Relaxed structures: Mg8Pt2Bi3

Films of Mg8Pt2Bi3 were cut with (100) or (110) faces. Each has the bulk's composition, and bare surfaces. Indices refer to the conventional cell of the ordered crystal (Cmmm). The in-plane lattice was held at the bulk's, and all atoms relaxed.

The (100) surface of Mg8Pt2Bi3 (Cmmm), 13.4 Å film, relaxed in PBEsol:
39
Lattice="14.9066 0 0 0 4.5621 0 0 0 26.1279" pbc="T T F"
Bi 7.453 0 6.713
Mg 5.647 2.281 7.369
Mg 9.259 2.281 7.369
Mg 1.832 0 8.214
Mg 13.074 0 8.214
Bi 0 2.281 8.332
Pt 3.332 2.281 8.67
Pt 11.575 2.281 8.67
Mg 4.549 0 8.923
Mg 10.358 0 8.923
Bi 7.453 0 9.898
Mg 5.169 2.281 10.721
Mg 9.738 2.281 10.721
Mg 2.06 2.281 11.003
Mg 12.846 2.281 11.003
Bi 0 0 11.484
Mg 2.569 0 13.064
Mg 5.424 0 13.064
Mg 9.483 0 13.064
Mg 12.337 0 13.064
Pt 3.936 2.281 13.064
Bi 7.453 2.281 13.064
Pt 10.97 2.281 13.064
Bi 0 0 14.644
Mg 2.06 2.281 15.124
Mg 12.846 2.281 15.124
Mg 5.169 2.281 15.407
Mg 9.738 2.281 15.407
Bi 7.453 0 16.229
Mg 4.549 0 17.205
Mg 10.358 0 17.205
Pt 3.332 2.281 17.458
Pt 11.575 2.281 17.458
Bi 0 2.281 17.795
Mg 1.832 0 17.914
Mg 13.074 0 17.914
Mg 5.647 2.281 18.759
Mg 9.259 2.281 18.759
Bi 7.453 0 19.415

The (110) surface of Mg8Pt2Bi3 (Cmmm), 15.3 Å film, relaxed in PBEsol:
26
Lattice="4.5621 0 0 0 8.6932 0 0 0 27.0854" pbc="T T F"
Mg 2.281 3.141 6.71
Mg 0 6.558 7.041
Bi 0 1.115 7.442
Pt 2.281 5.424 7.93
Mg 0 4.214 8.663
Mg 2.281 7.917 8.745
Bi 2.281 2.268 9.819
Mg 2.281 5.519 10.562
Mg 0 0.407 10.714
Pt 2.281 7.987 11.503
Bi 0 3.646 11.929
Mg 0 6.739 12.287
Mg 2.281 1.579 12.932
Mg 2.281 7.632 14.153
Mg 0 2.473 14.799
Bi 0 5.565 15.157
Pt 2.281 1.224 15.582
Mg 0 0.111 16.371
Mg 2.281 3.692 16.523
Bi 2.281 6.943 17.266
Mg 2.281 1.294 18.34
Mg 0 4.997 18.422
Pt 2.281 3.787 19.155
Bi 0 8.096 19.643
Mg 0 2.653 20.044
Mg 2.281 6.07 20.375
